Crystal record: Pt2MoTeSe5 (Cm)

Pt2MoTeSe5 was modelled from Pt2PdTe6 (P-31m) by replacing 83.3% of the Te by Se in an ordered pattern, then replacing Pd by Mo.

How was it computed?
We optimised the atoms and lattice with plane-wave PBEsol in our DFT code, keeping the symmetry. We then ran the hybrid HSE06 (VASP) on the result. For comparison we relaxed it with the machine-learned potential MACE-MPA-0.

Computing times, on virtual CPUs of a shared AMD EPYC server
Method | k-points | One run
PBEsol (our DFT code) | 5×5×6 | 73 s on 1 CPU
r2SCAN (our DFT code) | 5×5×6 | 88 s on 1 CPU
HSE06 (VASP) | 6×6×6 | not given
MACE-MPA-0 | n/a | under 1 s on 1 CPU
One run is the wall time to compute the 9-atom cell from scratch, at fixed geometry with those k-points, plus any analysis of its bands, orbitals and charges, which differs between methods. HSE06 (VASP) takes its exact exchange from every second k-point along each axis.

HSE06 tends to make a metal's bands too wide and its moments too large, so a GGA is often nearer to measurement. The density of states is a broadened average over interpolated bands, and can be 20% or more from the value at the Fermi level itself.

Where are the atoms?
The crystal is monoclinic (Cm). Its primitive cell in extended XYZ format, in Å:
9
Lattice="6.4011 -0.13 -0.1004 -3.3132 5.4785 -0.1004 -0.0752 -0.1303 5.4995" pbc="T T T"
Mo 2.845 4.929 -0.153
Se 2.097 0.055 1.209
Se 4.193 -0.101 4.009
Se -1.001 1.844 1.209
Se -2.184 3.581 4.009
Se 2.049 3.55 1.624
Te 0.878 1.521 3.989
Pt 0.088 3.699 -0.101
Pt 3.16 1.925 -0.101

What does the calculation predict?
Formation energy (eV/atom): PBEsol gives −0.313, MACE-MPA-0 gives −0.341
Volume per atom (Å³): PBEsol gives 21.15, MACE-MPA-0 gives 24.65
Bulk modulus (GPa): PBEsol gives 45, MACE-MPA-0 gives 27
Density of states at E_F (states/eV per atom): PBEsol gives 0.36, HSE06 gives 0.12

It has no band gap in PBEsol. It has none in HSE06 either. r2SCAN in our DFT code disagrees on the band gap, giving 0.32 eV. The hybrid HSE06 in our DFT code has no result, as its relaxation didn't settle in 14 steps. The hybrid HSEsol in our DFT code has no result, as it relaxes the crystal to another structure.

What is known of its stability?
At 0 K, PBEsol finds no imaginary vibration at the zone centre.